Relaxed structures: MgZnTe2

Films of MgZnTe2 with (11-20) faces were cut to different thicknesses. Each has the bulk's composition, and bare surfaces. Indices refer to the conventional cell of the ordered crystal (R3m). On the cubic axes of the simpler crystal in which Mg and Zn aren't told apart, (11-20) is of the type {110}. The in-plane lattice was held at the bulk's, and all atoms relaxed.

The (11-20) surface of MgZnTe2 (R3m), 4.4 Å film, relaxed in r2SCAN (VASP):
8
Lattice="7.7359 -0.0098 0 -2.5343 7.253 0 0 0 15.2032" pbc="T T F"
Te 3.616 2.792 6.188
Te -1.398 6.553 6.379
Zn 1.504 1.732 7.248
Mg 4.115 5.224 7.333
Mg 5.382 1.597 7.87
Zn 0.236 5.359 7.955
Te -0.131 2.927 8.824
Te 2.348 6.419 9.015

The (11-20) surface of MgZnTe2 (R3m), 6.6 Å film, relaxed in r2SCAN (VASP):
12
Lattice="7.7359 -0.0098 0 -2.5343 7.253 0 0 0 17.4064" pbc="T T F"
Te 3.796 2.672 6.26
Te -1.199 6.404 6.392
Mg 4.061 5.317 6.847
Zn 1.551 1.656 7.024
Mg 4.965 1.95 8.703
Te -0.077 2.859 8.703
Zn -0.181 5.579 8.703
Te 2.38 6.417 8.703
Zn 1.551 1.656 10.383
Mg 4.061 5.317 10.559
Te -1.199 6.404 11.014
Te 3.796 2.672 11.147

The (11-20) surface of MgZnTe2 (R3m), 8.8 Å film, relaxed in r2SCAN (VASP):
16
Lattice="7.7359 -0.0098 0 -2.5343 7.253 0 0 0 19.6096" pbc="T T F"
Te 3.771 2.681 6.142
Te -1.18 6.409 6.404
Mg 4.14 5.245 6.999
Zn 1.592 1.656 7.081
Mg 5.038 1.881 8.463
Zn -0.088 5.527 8.621
Te -0.044 2.824 8.742
Te 2.443 6.381 8.811
Te 3.71 2.754 10.799
Te -1.312 6.451 10.867
Zn 1.179 1.9 10.989
Mg 3.771 5.507 11.146
Zn 0.325 5.282 12.529
Mg 5.407 1.619 12.611
Te 0.087 2.783 13.206
Te 2.504 6.308 13.468
